Relaxed structures: Co2SbAsS2

In Co2SbAsS2, every S atom was replaced by O, Se or Te. Each began in the structure of Co2SbAsS2, and the atoms and the lattice relaxed within its symmetry.

Co2SbAsO2 (P21), relaxed in PBEsol:
{"group": "P2_1", "cell": {"a": 5.265, "b": 5.307, "c": 5.27, "beta": 90.79}, "sites": [["As", "2a", 0.3418, 0.9024, 0.4009], ["Co", "2a", 0.2094, 0.9844, 0.994], ["Co", "2a", 0.2287, 0.5098, 0.5263], ["O", "2a", 0.1251, 0.6125, 0.8838], ["O", "2a", 0.1307, 0.1034, 0.6056], ["Sb", "2a", 0.3544, 0.3941, 0.1069]]}

Co2SbAsO2 (P21), relaxed in r2SCAN:
{"group": "P2_1", "cell": {"a": 5.3, "b": 5.362, "c": 5.314, "beta": 90.5}, "sites": [["As", "2a", 0.3392, 0.9045, 0.4025], ["Co", "2a", 0.211, 0.9863, 0.9967], ["Co", "2a", 0.229, 0.5112, 0.524], ["O", "2a", 0.1276, 0.6091, 0.8858], ["O", "2a", 0.1319, 0.0996, 0.6033], ["Sb", "2a", 0.3528, 0.3959, 0.1055]]}

Co2SbAsO2 (P21), relaxed in r2SCAN+rVV10:
{"group": "P2_1", "cell": {"a": 5.285, "b": 5.336, "c": 5.292, "beta": 90.6}, "sites": [["As", "2a", 0.3395, 0.9036, 0.4021], ["Co", "2a", 0.2105, 0.986, 0.9952], ["Co", "2a", 0.2284, 0.5102, 0.5249], ["O", "2a", 0.1273, 0.6103, 0.8857], ["O", "2a", 0.1321, 0.101, 0.6038], ["Sb", "2a", 0.353, 0.3955, 0.1058]]}

Co2SbAsSe2 (P21), relaxed in HSE06:
{"group": "P2_1", "cell": {"a": 5.852, "b": 5.851, "c": 5.871, "beta": 90.7}, "sites": [["As", "2a", 0.3785, 0.1197, 0.37], ["Co", "2a", 0.0037, 0.0043, 0.238], ["Co", "2a", 0.4912, 0.9925, 0.7493], ["Sb", "2a", 0.1283, 0.6252, 0.3809], ["Se", "2a", 0.1237, 0.8736, 0.8766], ["Se", "2a", 0.3797, 0.378, 0.8682]]}

Co2SbAsSe2 (P21), relaxed in PBEsol:
{"group": "P2_1", "cell": {"a": 5.808, "b": 5.803, "c": 5.82, "beta": 91.2}, "sites": [["As", "2a", 0.375, 0.1227, 0.372], ["Co", "2a", 0.0034, 0.0054, 0.2364], ["Co", "2a", 0.4891, 0.9916, 0.7494], ["Sb", "2a", 0.1325, 0.6278, 0.3838], ["Se", "2a", 0.1265, 0.8717, 0.8799], ["Se", "2a", 0.3768, 0.3741, 0.8717]]}

Co2SbAsSe2 (P21), relaxed in r2SCAN:
{"group": "P2_1", "cell": {"a": 5.874, "b": 5.87, "c": 5.891, "beta": 90.83}, "sites": [["As", "2a", 0.3776, 0.1202, 0.3708], ["Co", "2a", 0.0048, 0.0049, 0.239], ["Co", "2a", 0.4912, 0.9918, 0.7477], ["Sb", "2a", 0.1294, 0.626, 0.3814], ["Se", "2a", 0.1245, 0.8736, 0.8776], ["Se", "2a", 0.3787, 0.377, 0.8693]]}

Co2SbAsSe2 (P21), relaxed in r2SCAN+rVV10:
{"group": "P2_1", "cell": {"a": 5.851, "b": 5.847, "c": 5.867, "beta": 90.88}, "sites": [["As", "2a", 0.3774, 0.1205, 0.3708], ["Co", "2a", 0.0047, 0.005, 0.2386], ["Co", "2a", 0.491, 0.9918, 0.7479], ["Sb", "2a", 0.1297, 0.6263, 0.3817], ["Se", "2a", 0.1248, 0.8733, 0.8779], ["Se", "2a", 0.3782, 0.3765, 0.8698]]}

Co2SbAsTe2 (P21), relaxed in PBEsol:
{"group": "P2_1", "cell": {"a": 6.049, "b": 6.049, "c": 6.065, "beta": 91.1}, "sites": [["As", "2a", 0.3691, 0.6276, 0.3807], ["Co", "2a", 0.0116, 0.5022, 0.2509], ["Co", "2a", 0.4973, 0.4888, 0.7371], ["Sb", "2a", 0.1396, 0.134, 0.3915], ["Te", "2a", 0.1269, 0.3699, 0.8796], ["Te", "2a", 0.3751, 0.8708, 0.8694]]}

Co2SbAsTe2 (P21), relaxed in r2SCAN:
{"group": "P2_1", "cell": {"a": 6.121, "b": 6.124, "c": 6.142, "beta": 90.71}, "sites": [["As", "2a", 0.3716, 0.6249, 0.3793], ["Co", "2a", 0.0115, 0.5017, 0.2521], ["Co", "2a", 0.4986, 0.4901, 0.7366], ["Sb", "2a", 0.1358, 0.1321, 0.389], ["Te", "2a", 0.1255, 0.3711, 0.8772], ["Te", "2a", 0.3767, 0.8734, 0.8672]]}

Co2SbAsTe2 (P21), relaxed in r2SCAN+rVV10:
{"group": "P2_1", "cell": {"a": 6.095, "b": 6.098, "c": 6.115, "beta": 90.76}, "sites": [["As", "2a", 0.3712, 0.6254, 0.3795], ["Co", "2a", 0.0114, 0.5018, 0.2518], ["Co", "2a", 0.4984, 0.49, 0.7369], ["Sb", "2a", 0.1363, 0.1323, 0.3893], ["Te", "2a", 0.1257, 0.3709, 0.8775], ["Te", "2a", 0.3765, 0.8731, 0.8677]]}

Co2SbAsSe2 (P21), held on the lattice of Co2SbAsS2, relaxed in HSE06:
{"group": "P2_1", "cell": {"a": 5.687, "b": 5.687, "c": 5.696, "beta": 90.64}, "sites": [["As", "2a", 0.3763, 0.6214, 0.3712], ["Co", "2a", 0.0028, 0.5047, 0.2363], ["Co", "2a", 0.49, 0.4925, 0.7508], ["Sb", "2a", 0.1303, 0.1268, 0.3821], ["Se", "2a", 0.1252, 0.3721, 0.8781], ["Se", "2a", 0.3783, 0.876, 0.8702]]}

Co2SbAsSe2 (P21), held on the lattice of Co2SbAsS2, relaxed in PBEsol:
{"group": "P2_1", "cell": {"a": 5.638, "b": 5.636, "c": 5.643, "beta": 91.12}, "sites": [["As", "2a", 0.3734, 0.124, 0.3729], ["Co", "2a", 0.0023, 0.0055, 0.2349], ["Co", "2a", 0.4879, 0.9916, 0.7507], ["Sb", "2a", 0.1342, 0.629, 0.3848], ["Se", "2a", 0.1273, 0.8707, 0.8808], ["Se", "2a", 0.3761, 0.3726, 0.8729]]}

Co2SbAsSe2 (P21), held on the lattice of Co2SbAsS2, relaxed in r2SCAN:
{"group": "P2_1", "cell": {"a": 5.704, "b": 5.703, "c": 5.712, "beta": 90.76}, "sites": [["As", "2a", 0.3758, 0.1217, 0.3717], ["Co", "2a", 0.0036, 0.0052, 0.2369], ["Co", "2a", 0.4898, 0.9917, 0.7495], ["Sb", "2a", 0.1313, 0.6275, 0.3826], ["Se", "2a", 0.1256, 0.8722, 0.8787], ["Se", "2a", 0.3774, 0.3751, 0.8712]]}

Co2SbAsSe2 (P21), held on the lattice of Co2SbAsS2, relaxed in r2SCAN+rVV10:
{"group": "P2_1", "cell": {"a": 5.684, "b": 5.683, "c": 5.691, "beta": 90.8}, "sites": [["As", "2a", 0.3755, 0.122, 0.3719], ["Co", "2a", 0.0034, 0.0052, 0.2366], ["Co", "2a", 0.4896, 0.9918, 0.7497], ["Sb", "2a", 0.1317, 0.6277, 0.3829], ["Se", "2a", 0.1258, 0.872, 0.879], ["Se", "2a", 0.3772, 0.3748, 0.8715]]}
